Relaxed structures: W3ZrS7Te

Biaxial strain was applied to W3ZrS7Te in the (0001) plane. Positive strain is tensile. Indices refer to the conventional cell of the ordered crystal (P3m1). The atoms and the rest of the lattice relaxed, so that the only stress is the imposed one.

W3ZrS7Te (P3m1), -1.6% biaxial strain in the (0001) plane, relaxed in r2SCAN+D3(BJ) (VASP):
{"group": "P3m1", "cell": {"a": 3.249, "c": 25.278}, "sites": [["S", "1b", "1/3", "2/3", 0.3057], ["S", "1b", "1/3", "2/3", 0.8145], ["S", "1b", "1/3", "2/3", 0.9358], ["S", "1c", "2/3", "1/3", 0.056], ["S", "1c", "2/3", "1/3", 0.1867], ["S", "1c", "2/3", "1/3", 0.5718], ["S", "1c", "2/3", "1/3", 0.6933], ["Te", "1b", "1/3", "2/3", 0.4419], ["W", "1b", "1/3", "2/3", 0.6325], ["W", "1c", "2/3", "1/3", 0.3651], ["W", "1c", "2/3", "1/3", 0.8751], ["Zr", "1b", "1/3", "2/3", 0.1215]]}

W3ZrS7Te (P3m1), -1.6% biaxial strain in the (0001) plane, relaxed in rev-vdW-DF2 (VASP):
{"group": "P3m1", "cell": {"a": 3.249, "c": 25.236}, "sites": [["S", "1b", "1/3", "2/3", 0.3049], ["S", "1b", "1/3", "2/3", 0.8139], ["S", "1b", "1/3", "2/3", 0.9367], ["S", "1c", "2/3", "1/3", 0.0552], ["S", "1c", "2/3", "1/3", 0.1874], ["S", "1c", "2/3", "1/3", 0.5709], ["S", "1c", "2/3", "1/3", 0.6939], ["Te", "1b", "1/3", "2/3", 0.4429], ["W", "1b", "1/3", "2/3", 0.6324], ["W", "1c", "2/3", "1/3", 0.365], ["W", "1c", "2/3", "1/3", 0.8753], ["Zr", "1b", "1/3", "2/3", 0.1214]]}

W3ZrS7Te (P3m1), -0.8% biaxial strain in the (0001) plane, relaxed in r2SCAN+D3(BJ) (VASP):
{"group": "P3m1", "cell": {"a": 3.276, "c": 25.203}, "sites": [["S", "1b", "1/3", "2/3", 0.306], ["S", "1b", "1/3", "2/3", 0.8146], ["S", "1b", "1/3", "2/3", 0.9357], ["S", "1c", "2/3", "1/3", 0.0562], ["S", "1c", "2/3", "1/3", 0.1866], ["S", "1c", "2/3", "1/3", 0.5719], ["S", "1c", "2/3", "1/3", 0.6931], ["Te", "1b", "1/3", "2/3", 0.4417], ["W", "1b", "1/3", "2/3", 0.6325], ["W", "1c", "2/3", "1/3", 0.3652], ["W", "1c", "2/3", "1/3", 0.8751], ["Zr", "1b", "1/3", "2/3", 0.1215]]}

W3ZrS7Te (P3m1), -0.8% biaxial strain in the (0001) plane, relaxed in rev-vdW-DF2 (VASP):
{"group": "P3m1", "cell": {"a": 3.276, "c": 25.155}, "sites": [["S", "1b", "1/3", "2/3", 0.3051], ["S", "1b", "1/3", "2/3", 0.814], ["S", "1b", "1/3", "2/3", 0.9366], ["S", "1c", "2/3", "1/3", 0.0554], ["S", "1c", "2/3", "1/3", 0.1873], ["S", "1c", "2/3", "1/3", 0.571], ["S", "1c", "2/3", "1/3", 0.6937], ["Te", "1b", "1/3", "2/3", 0.4427], ["W", "1b", "1/3", "2/3", 0.6323], ["W", "1c", "2/3", "1/3", 0.365], ["W", "1c", "2/3", "1/3", 0.8753], ["Zr", "1b", "1/3", "2/3", 0.1215]]}

W3ZrS7Te (P3m1), +0.8% biaxial strain in the (0001) plane, relaxed in r2SCAN+D3(BJ) (VASP):
{"group": "P3m1", "cell": {"a": 3.328, "c": 25.063}, "sites": [["S", "1b", "1/3", "2/3", 0.3064], ["S", "1b", "1/3", "2/3", 0.8148], ["S", "1b", "1/3", "2/3", 0.9353], ["S", "1c", "2/3", "1/3", 0.0566], ["S", "1c", "2/3", "1/3", 0.1865], ["S", "1c", "2/3", "1/3", 0.5721], ["S", "1c", "2/3", "1/3", 0.6927], ["Te", "1b", "1/3", "2/3", 0.4412], ["W", "1b", "1/3", "2/3", 0.6324], ["W", "1c", "2/3", "1/3", 0.3651], ["W", "1c", "2/3", "1/3", 0.8751], ["Zr", "1b", "1/3", "2/3", 0.1216]]}

W3ZrS7Te (P3m1), +0.8% biaxial strain in the (0001) plane, relaxed in rev-vdW-DF2 (VASP):
{"group": "P3m1", "cell": {"a": 3.328, "c": 24.999}, "sites": [["S", "1b", "1/3", "2/3", 0.3055], ["S", "1b", "1/3", "2/3", 0.8143], ["S", "1b", "1/3", "2/3", 0.9363], ["S", "1c", "2/3", "1/3", 0.0558], ["S", "1c", "2/3", "1/3", 0.1872], ["S", "1c", "2/3", "1/3", 0.5713], ["S", "1c", "2/3", "1/3", 0.6934], ["Te", "1b", "1/3", "2/3", 0.4422], ["W", "1b", "1/3", "2/3", 0.6323], ["W", "1c", "2/3", "1/3", 0.365], ["W", "1c", "2/3", "1/3", 0.8753], ["Zr", "1b", "1/3", "2/3", 0.1216]]}

W3ZrS7Te (P3m1), +1.6% biaxial strain in the (0001) plane, relaxed in r2SCAN+D3(BJ) (VASP):
{"group": "P3m1", "cell": {"a": 3.355, "c": 24.989}, "sites": [["S", "1b", "1/3", "2/3", 0.3067], ["S", "1b", "1/3", "2/3", 0.815], ["S", "1b", "1/3", "2/3", 0.9352], ["S", "1c", "2/3", "1/3", 0.0568], ["S", "1c", "2/3", "1/3", 0.1864], ["S", "1c", "2/3", "1/3", 0.5722], ["S", "1c", "2/3", "1/3", 0.6924], ["Te", "1b", "1/3", "2/3", 0.441], ["W", "1b", "1/3", "2/3", 0.6323], ["W", "1c", "2/3", "1/3", 0.3651], ["W", "1c", "2/3", "1/3", 0.8751], ["Zr", "1b", "1/3", "2/3", 0.1217]]}

W3ZrS7Te (P3m1), +1.6% biaxial strain in the (0001) plane, relaxed in rev-vdW-DF2 (VASP):
{"group": "P3m1", "cell": {"a": 3.355, "c": 24.917}, "sites": [["S", "1b", "1/3", "2/3", 0.3057], ["S", "1b", "1/3", "2/3", 0.8144], ["S", "1b", "1/3", "2/3", 0.9362], ["S", "1c", "2/3", "1/3", 0.056], ["S", "1c", "2/3", "1/3", 0.1871], ["S", "1c", "2/3", "1/3", 0.5713], ["S", "1c", "2/3", "1/3", 0.6931], ["Te", "1b", "1/3", "2/3", 0.442], ["W", "1b", "1/3", "2/3", 0.6322], ["W", "1c", "2/3", "1/3", 0.3649], ["W", "1c", "2/3", "1/3", 0.8753], ["Zr", "1b", "1/3", "2/3", 0.1216]]}

W3ZrS7Te (P3m1), +1.6% biaxial strain in the (0001) plane, other dimensions held, relaxed in r2SCAN+D3(BJ) (VASP):
{"group": "P3m1", "cell": {"a": 3.355, "c": 25.135}, "sites": [["S", "1b", "1/3", "2/3", 0.3069], ["S", "1b", "1/3", "2/3", 0.8154], ["S", "1b", "1/3", "2/3", 0.935], ["S", "1c", "2/3", "1/3", 0.0572], ["S", "1c", "2/3", "1/3", 0.1861], ["S", "1c", "2/3", "1/3", 0.5725], ["S", "1c", "2/3", "1/3", 0.6921], ["Te", "1b", "1/3", "2/3", 0.4405], ["W", "1b", "1/3", "2/3", 0.6323], ["W", "1c", "2/3", "1/3", 0.365], ["W", "1c", "2/3", "1/3", 0.8752], ["Zr", "1b", "1/3", "2/3", 0.1217]]}

W3ZrS7Te (P3m1), +1.6% biaxial strain in the (0001) plane, other dimensions held, relaxed in rev-vdW-DF2 (VASP):
{"group": "P3m1", "cell": {"a": 3.355, "c": 25.077}, "sites": [["S", "1b", "1/3", "2/3", 0.3061], ["S", "1b", "1/3", "2/3", 0.8148], ["S", "1b", "1/3", "2/3", 0.9358], ["S", "1c", "2/3", "1/3", 0.0564], ["S", "1c", "2/3", "1/3", 0.1868], ["S", "1c", "2/3", "1/3", 0.5717], ["S", "1c", "2/3", "1/3", 0.6928], ["Te", "1b", "1/3", "2/3", 0.4416], ["W", "1b", "1/3", "2/3", 0.6322], ["W", "1c", "2/3", "1/3", 0.365], ["W", "1c", "2/3", "1/3", 0.8753], ["Zr", "1b", "1/3", "2/3", 0.1217]]}
